Relaxed structures: YAgSSe

A uniaxial stress strained YAgSSe along [010]. Positive strain is tensile. Indices refer to the conventional cell of the ordered crystal (Cmm2). The atoms and the rest of the lattice relaxed, so that the only stress is the imposed one.

YAgSSe (Cmm2), relaxed in vdW-DF-cx (SIESTA):
{"group": "Cmm2", "cell": {"a": 9.048, "b": 9.525, "c": 4.128}, "sites": [["Ag", "4c", 0.25, 0.25, 0.9959], ["S", "4d", 0.2016, 0.5, 0.7482], ["Se", "4e", 0, 0.2058, 0.3363], ["Y", "2a", 0, 0, 0.8435], ["Y", "2b", 0, 0.5, 0.2352]]}

YAgSSe (Cmm2), +0.75% uniaxial strain along [010], relaxed in r2SCAN (our DFT code):
{"group": "Cmm2", "cell": {"a": 9.18, "b": 9.755, "c": 4.157}, "sites": [["Ag", "4c", 0.25, 0.25, 0.9934], ["S", "4d", 0.1992, 0.5, 0.7728], ["Se", "4e", 0, 0.2034, 0.3118], ["Y", "2a", 0, 0, 0.8157], ["Y", "2b", 0, 0.5, 0.2676]]}

YAgSSe (Cmm2), +0.75% uniaxial strain along [010], relaxed in PBEsol (our DFT code):
{"group": "Cmm2", "cell": {"a": 9.0, "b": 9.536, "c": 4.145}, "sites": [["Ag", "4c", 0.25, 0.25, 0.9983], ["S", "4d", 0.2004, 0.5, 0.7602], ["Se", "4e", 0, 0.2047, 0.3219], ["Y", "2a", 0, 0, 0.8305], ["Y", "2b", 0, 0.5, 0.2481]]}

YAgSSe (Cmm2), +0.75% uniaxial strain along [010], relaxed in r2SCAN+D3(BJ)-ATM (our DFT code):
{"group": "Cmm2", "cell": {"a": 9.141, "b": 9.714, "c": 4.133}, "sites": [["Ag", "4c", 0.25, 0.25, 0.993], ["S", "4d", 0.1997, 0.5, 0.7699], ["Se", "4e", 0, 0.2039, 0.3151], ["Y", "2a", 0, 0, 0.819], ["Y", "2b", 0, 0.5, 0.2644]]}

YAgSSe (Cmm2), +0.75% uniaxial strain along [010], relaxed in vdW-DF-cx (SIESTA):
{"group": "Cmm2", "cell": {"a": 9.044, "b": 9.596, "c": 4.111}, "sites": [["Ag", "4c", 0.25, 0.25, 0.9937], ["S", "4d", 0.2017, 0.5, 0.7493], ["Se", "4e", 0, 0.2061, 0.3358], ["Y", "2a", 0, 0, 0.8439], ["Y", "2b", 0, 0.5, 0.2378]]}

YAgSSe (Cmm2), +1.5% uniaxial strain along [010], relaxed in r2SCAN (our DFT code):
{"group": "Cmm2", "cell": {"a": 9.172, "b": 9.828, "c": 4.142}, "sites": [["Ag", "4c", 0.25, 0.25, 0.9917], ["S", "4d", 0.1994, 0.5, 0.774], ["Se", "4e", 0, 0.2035, 0.3114], ["Y", "2a", 0, 0, 0.8158], ["Y", "2b", 0, 0.5, 0.2695]]}

YAgSSe (Cmm2), +1.5% uniaxial strain along [010], relaxed in PBEsol (our DFT code):
{"group": "Cmm2", "cell": {"a": 8.997, "b": 9.607, "c": 4.128}, "sites": [["Ag", "4c", 0.25, 0.25, 0.9967], ["S", "4d", 0.2006, 0.5, 0.7612], ["Se", "4e", 0, 0.2051, 0.3212], ["Y", "2a", 0, 0, 0.8307], ["Y", "2b", 0, 0.5, 0.2505]]}

YAgSSe (Cmm2), +1.5% uniaxial strain along [010], relaxed in r2SCAN+D3(BJ)-ATM (our DFT code):
{"group": "Cmm2", "cell": {"a": 9.134, "b": 9.787, "c": 4.118}, "sites": [["Ag", "4c", 0.25, 0.25, 0.9911], ["S", "4d", 0.1998, 0.5, 0.7711], ["Se", "4e", 0, 0.2041, 0.3147], ["Y", "2a", 0, 0, 0.8192], ["Y", "2b", 0, 0.5, 0.2664]]}

YAgSSe (Cmm2), +1.5% uniaxial strain along [010], relaxed in vdW-DF-cx (SIESTA):
{"group": "Cmm2", "cell": {"a": 9.04, "b": 9.667, "c": 4.095}, "sites": [["Ag", "4c", 0.25, 0.25, 0.9917], ["S", "4d", 0.2018, 0.5, 0.7505], ["Se", "4e", 0, 0.2063, 0.3352], ["Y", "2a", 0, 0, 0.8442], ["Y", "2b", 0, 0.5, 0.2403]]}

YAgSSe (Cmm2), +2.25% uniaxial strain along [010], relaxed in r2SCAN (our DFT code):
{"group": "Cmm2", "cell": {"a": 9.164, "b": 9.9, "c": 4.128}, "sites": [["Ag", "4c", 0.25, 0.25, 0.9899], ["S", "4d", 0.1994, 0.5, 0.7752], ["Se", "4e", 0, 0.2037, 0.3109], ["Y", "2a", 0, 0, 0.816], ["Y", "2b", 0, 0.5, 0.2712]]}

YAgSSe (Cmm2), +2.25% uniaxial strain along [010], relaxed in PBEsol (our DFT code):
{"group": "Cmm2", "cell": {"a": 8.993, "b": 9.678, "c": 4.111}, "sites": [["Ag", "4c", 0.25, 0.25, 0.9951], ["S", "4d", 0.2007, 0.5, 0.7623], ["Se", "4e", 0, 0.2053, 0.3206], ["Y", "2a", 0, 0, 0.831], ["Y", "2b", 0, 0.5, 0.2526]]}

YAgSSe (Cmm2), +2.25% uniaxial strain along [010], relaxed in r2SCAN+D3(BJ)-ATM (our DFT code):
{"group": "Cmm2", "cell": {"a": 9.127, "b": 9.859, "c": 4.104}, "sites": [["Ag", "4c", 0.25, 0.25, 0.9892], ["S", "4d", 0.1999, 0.5, 0.7724], ["Se", "4e", 0, 0.2042, 0.3143], ["Y", "2a", 0, 0, 0.8194], ["Y", "2b", 0, 0.5, 0.2683]]}

YAgSSe (Cmm2), +2.25% uniaxial strain along [010], relaxed in vdW-DF-cx (SIESTA):
{"group": "Cmm2", "cell": {"a": 9.034, "b": 9.739, "c": 4.079}, "sites": [["Ag", "4c", 0.25, 0.25, 0.9896], ["S", "4d", 0.2019, 0.5, 0.7517], ["Se", "4e", 0, 0.2065, 0.3347], ["Y", "2a", 0, 0, 0.8447], ["Y", "2b", 0, 0.5, 0.2427]]}

YAgSSe (Cmm2), +2.25% uniaxial strain along [010], other dimensions held, relaxed in r2SCAN (our DFT code):
{"group": "Cmm2", "cell": {"a": 9.186, "b": 9.9, "c": 4.173}, "sites": [["Ag", "4c", 0.25, 0.25, 0.9919], ["S", "4d", 0.1987, 0.5, 0.777], ["Se", "4e", 0, 0.2029, 0.3079], ["Y", "2a", 0, 0, 0.8131], ["Y", "2b", 0, 0.5, 0.2727]]}

YAgSSe (Cmm2), +2.25% uniaxial strain along [010], other dimensions held, relaxed in PBEsol (our DFT code):
{"group": "Cmm2", "cell": {"a": 9.003, "b": 9.678, "c": 4.163}, "sites": [["Ag", "4c", 0.25, 0.25, 0.9963], ["S", "4d", 0.1997, 0.5, 0.7652], ["Se", "4e", 0, 0.2043, 0.3169], ["Y", "2a", 0, 0, 0.8273], ["Y", "2b", 0, 0.5, 0.2552]]}

YAgSSe (Cmm2), +2.25% uniaxial strain along [010], other dimensions held, relaxed in r2SCAN+D3(BJ)-ATM (our DFT code):
{"group": "Cmm2", "cell": {"a": 9.146, "b": 9.859, "c": 4.149}, "sites": [["Ag", "4c", 0.25, 0.25, 0.9909], ["S", "4d", 0.1992, 0.5, 0.7744], ["Se", "4e", 0, 0.2034, 0.3112], ["Y", "2a", 0, 0, 0.8162], ["Y", "2b", 0, 0.5, 0.2701]]}

YAgSSe (Cmm2), +2.25% uniaxial strain along [010], other dimensions held, relaxed in vdW-DF-cx (SIESTA):
{"group": "Cmm2", "cell": {"a": 9.049, "b": 9.739, "c": 4.128}, "sites": [["Ag", "4c", 0.25, 0.25, 0.9901], ["S", "4d", 0.2008, 0.5, 0.7554], ["Se", "4e", 0, 0.2054, 0.3309], ["Y", "2a", 0, 0, 0.8406], ["Y", "2b", 0, 0.5, 0.2459]]}
